Relaxed structures: GaP

Biaxial strain was applied to GaP in the (0001) plane. Positive strain is tensile. The atoms and the rest of the lattice relaxed, so that the only stress is the imposed one.

GaP (P63mc), -0.75% biaxial strain in the (0001) plane, relaxed in PBE (VASP):
{"group": "P6_3mc", "cell": {"a": 3.851, "c": 6.41}, "sites": [["Ga", "2b", "1/3", "2/3", 0.0006], ["P", "2b", "1/3", "2/3", 0.3734]]}

GaP (P63mc), +0.75% biaxial strain in the (0001) plane, relaxed in PBE (VASP):
{"group": "P6_3mc", "cell": {"a": 3.909, "c": 6.376}, "sites": [["Ga", "2b", "1/3", "2/3", 0.9993], ["P", "2b", "1/3", "2/3", 0.3747]]}

GaP (P63mc), +1.5% biaxial strain in the (0001) plane, relaxed in PBE (VASP):
{"group": "P6_3mc", "cell": {"a": 3.939, "c": 6.361}, "sites": [["Ga", "2b", "1/3", "2/3", 0.9987], ["P", "2b", "1/3", "2/3", 0.3753]]}

GaP (P63mc), +1.5% biaxial strain in the (0001) plane, other dimensions held, relaxed in PBE (VASP):
{"group": "P6_3mc", "cell": {"a": 3.939, "c": 6.393}, "sites": [["Ga", "2b", "1/3", "2/3", 0.999], ["P", "2b", "1/3", "2/3", 0.375]]}
